Monoclinic MoFeGa6 from first principles

The starting structure is that of TcPt3 (I4/mmm), with Tc replaced by equal parts of Mo and Fe and Pt replaced by Ga in one ordered arrangement.

How was it computed?
We optimised the atoms and lattice with plane-wave PBEsol in GPAW, keeping the symmetry. For comparison we relaxed it with the machine-learned potential SevenNet-l3i5.

Computing times, on virtual CPUs of a shared server
Method | k-points | One run
PBEsol (GPAW) | 12×12×6 | 5.5 min on 8 CPUs
SevenNet-l3i5 | n/a | 1.1 s on 1 CPU
One run is the wall time to compute the 8-atom cell from scratch, at fixed geometry with those k-points, plus any analysis of its bands, orbitals and charges, which differs between methods.

A machine-learned potential finds that this structure, once disturbed, distorts and gains at least 60 meV per atom. The density of states is a broadened average over interpolated bands, and can be 20% or more from the value at the Fermi level itself. The spins were started parallel, and another order may lie lower.

Where are the atoms?
The crystal is monoclinic (C2/m). Its primitive cell in fractional coordinates:
a, b, c = 5.037, 5.037, 8.01 Å; α, β, γ = 117.3°, 117.3°, 41.32°
Fe 0 0 0.5
Ga 0.7371 0.7371 0.6253
Ga 0.2436 0.2436 0.8726
Ga 0.489 0.489 0.7393
Ga 0.7564 0.7564 0.1274
Ga 0.2629 0.2629 0.3747
Ga 0.511 0.511 0.2607
Mo 0 0 0

What is known of its stability?
At 0 K, SevenNet-l3i5 finds it unstable, with imaginary vibration at the zone centre (down to 83i cm⁻¹).

What does the calculation predict?
Method | Formation energy (eV/atom) | Spin moment per atom (μB) | Volume per atom (Å³) | Density of states at E_F (states/eV per atom)
PBEsol | −0.059 | 0.27 | 14.62 | 0.54
SevenNet-l3i5 | −0.030 | n/a | 15.10 | n/a

It has no band gap in PBEsol, and the states at the Fermi level are mainly Fe d and Mo d.